Relaxed structures: BrF3

A uniaxial stress strained BrF3 along [001]. Positive strain is tensile. The atoms and the rest of the lattice relaxed, so that the only stress is the imposed one.

BrF3 (Cmc21), relaxed in r2SCAN+D3(BJ) (VASP) (doubtful):
{"group": "Cmc2_1", "cell": {"a": 5.204, "b": 7.402, "c": 6.257}, "sites": [["Br", "4a", 0, 0.1594, 0.2415], ["F", "4a", 0, 0.0787, 0.9025], ["F", "4a", 0, 0.2595, 0.4988], ["F", "4a", 0, 0.3824, 0.1272]]}

BrF3 (Cmc21), relaxed in rev-vdW-DF2 (VASP):
{"group": "Cmc2_1", "cell": {"a": 5.37, "b": 7.661, "c": 6.109}, "sites": [["Br", "4a", 0, 0.1647, 0.2415], ["F", "4a", 0, 0.0724, 0.9078], ["F", "4a", 0, 0.2678, 0.5075], ["F", "4a", 0, 0.3791, 0.1132]]}

BrF3 (Cmc21), +1% uniaxial strain along [001], relaxed in r2SCAN+D3(BJ) (VASP) (doubtful):
{"group": "Cmc2_1", "cell": {"a": 5.183, "b": 7.363, "c": 6.319}, "sites": [["Br", "4a", 0, 0.1581, 0.2421], ["F", "4a", 0, 0.0791, 0.9014], ["F", "4a", 0, 0.2585, 0.4966], ["F", "4a", 0, 0.383, 0.1298]]}

BrF3 (Cmc21), +1% uniaxial strain along [001], relaxed in rev-vdW-DF2 (VASP):
{"group": "Cmc2_1", "cell": {"a": 5.346, "b": 7.61, "c": 6.17}, "sites": [["Br", "4a", 0, 0.1633, 0.2414], ["F", "4a", 0, 0.0738, 0.9071], ["F", "4a", 0, 0.2661, 0.5051], ["F", "4a", 0, 0.3801, 0.1164]]}

BrF3 (Cmc21), +2% uniaxial strain along [001], relaxed in r2SCAN+D3(BJ) (VASP) (doubtful):
{"group": "Cmc2_1", "cell": {"a": 5.164, "b": 7.327, "c": 6.382}, "sites": [["Br", "4a", 0, 0.1569, 0.2428], ["F", "4a", 0, 0.0793, 0.9006], ["F", "4a", 0, 0.2577, 0.4945], ["F", "4a", 0, 0.3835, 0.1321]]}

BrF3 (Cmc21), +2% uniaxial strain along [001], relaxed in rev-vdW-DF2 (VASP):
{"group": "Cmc2_1", "cell": {"a": 5.326, "b": 7.561, "c": 6.231}, "sites": [["Br", "4a", 0, 0.162, 0.2414], ["F", "4a", 0, 0.0752, 0.9065], ["F", "4a", 0, 0.2647, 0.5028], ["F", "4a", 0, 0.381, 0.1194]]}

BrF3 (Cmc21), +3% uniaxial strain along [001], relaxed in r2SCAN+D3(BJ) (VASP) (doubtful):
{"group": "Cmc2_1", "cell": {"a": 5.144, "b": 7.287, "c": 6.444}, "sites": [["Br", "4a", 0, 0.1558, 0.2434], ["F", "4a", 0, 0.08, 0.8995], ["F", "4a", 0, 0.257, 0.4925], ["F", "4a", 0, 0.3843, 0.1345]]}

BrF3 (Cmc21), +3% uniaxial strain along [001], relaxed in rev-vdW-DF2 (VASP):
{"group": "Cmc2_1", "cell": {"a": 5.303, "b": 7.516, "c": 6.292}, "sites": [["Br", "4a", 0, 0.1606, 0.2416], ["F", "4a", 0, 0.0763, 0.9058], ["F", "4a", 0, 0.2633, 0.5005], ["F", "4a", 0, 0.3817, 0.1221]]}

BrF3 (Cmc21), +3% uniaxial strain along [001], other dimensions held, relaxed in r2SCAN+D3(BJ) (VASP) (doubtful):
{"group": "Cmc2_1", "cell": {"a": 5.203, "b": 7.4, "c": 6.444}, "sites": [["Br", "4a", 0, 0.1559, 0.2441], ["F", "4a", 0, 0.0756, 0.9016], ["F", "4a", 0, 0.2578, 0.492], ["F", "4a", 0, 0.3798, 0.1323]]}

BrF3 (Cmc21), +3% uniaxial strain along [001], other dimensions held, relaxed in rev-vdW-DF2 (VASP):
{"group": "Cmc2_1", "cell": {"a": 5.37, "b": 7.662, "c": 6.292}, "sites": [["Br", "4a", 0, 0.1605, 0.2427], ["F", "4a", 0, 0.0708, 0.9093], ["F", "4a", 0, 0.2649, 0.4996], ["F", "4a", 0, 0.3756, 0.1184]]}
